Crystal record: MnHgF4 (I4/mcm)

The starting structure is that of CdCuF4 (I4/mcm), with Cu replaced by Mn, and Cd replaced by Hg.

Method
VASP relaxed the atoms and the lattice in PBE+U, with PBE PAW potentials (F, Mn_pv, Hg), a 520 eV cutoff, Gaussian smearing of 0.05 eV, U = 3.9 eV on Mn d and 6×6×6 k-points along the computed cell's own vectors. r2SCAN was run once at that geometry, with no U, from the same starting spins. The spins are collinear and spin–orbit coupling is left out, so no moment has an orbital part. An atom's moment is the part within a sphere round it, so the atoms' moments needn't add up to the cell's. In a test, such moments on V to Ni lay typically 0.2 to 0.4 μB from measured ordered moments. In a test, a search of spin orders like the one below ended with antiparallel spins for three in four known antiferromagnets, and with parallel ones for seven in eight ferromagnets.

Computing times, on virtual CPUs of a shared Intel Xeon server
Method | k-points | Work | Runs | Total CPU time
PBE+U (VASP) | 6×6×6 | 1 cell of 12 atoms, relaxed | 7 | 2.3 h
r2SCAN (VASP) | 6×6×6 | 1 cell of 12 atoms, fixed geometry | 1 | 71 min
A total includes any relaxation, mostly from another method's geometry, and further runs for band edges, spin states, other properties or references, whose cells and meshes can differ.

A machine-learned potential finds that the relaxed structure, once disturbed, distorts and gains about 10 meV per atom or more. The PBE+U formation energy is against the pure elements, each relaxed by the same method but with no U on Mn. It includes the fitted corrections of Wang et al. (2021) that the Materials Project uses: −0.462 eV for each F and −1.668 eV for each Mn. In a test on known compounds, such values lay typically 0.05 eV per atom from measured enthalpies, and over 0.18 in one case of ten. It doesn't show whether the crystal is stable against other compounds.

Results
Net spin moment of the 12-atom cell: PBE+U gives 0.00 μB, r2SCAN gives 0.00 μB
Formation energy: PBE+U gives −2.297 eV/atom
Volume: PBE+U gives 13.70 Å³ per atom

In PBE+U the state given has antiparallel spins that cancel, and a gap at the computed k-points. Its spins started with sizes of 5 μB on Mn. The crystal was first relaxed from a start with parallel spins, and two other patterns of signs were then tried at that geometry. The lower lay 4 meV per atom of Mn below the first state, so it was relaxed in its turn and is the one given. The first had parallel spins, with a net moment of 10.00 μB for this cell. So small a difference leaves the true order open. The relaxation kept the symmetry of the atoms and their starting spins. Any distortions of under 0.02 Å were then averaged out.

Structure
The crystal is tetragonal (I4/mcm). Its 12-atom cell in POSCAR format:
MnHgF4
1.0
-2.7278 2.7278 5.5252
2.7278 -2.7278 5.5252
2.7278 2.7278 -5.5252
F Mn Hg
8 2 2
Direct
0.8922 0.3922 0.049
0.6568 0.1568 0.049
0.1078 0.6078 0.951
0.6078 0.6568 0.5
0.3432 0.8432 0.951
0.8432 0.8922 0.5
0.3922 0.3432 0.5
0.1568 0.1078 0.5
0.5 0 0.5
0 0.5 0.5
0.25 0.25 0
0.75 0.75 0

Spin moments in μB, in the same order of atoms:
PBE+U: 0.00 0.00 0.00 0.00 0.00 0.00 0.00 0.00 4.69 −4.69 0.00 0.00
r2SCAN: −0.01 −0.01 −0.01 0.01 −0.01 0.01 0.01 0.01 4.64 −4.64 0.00 0.00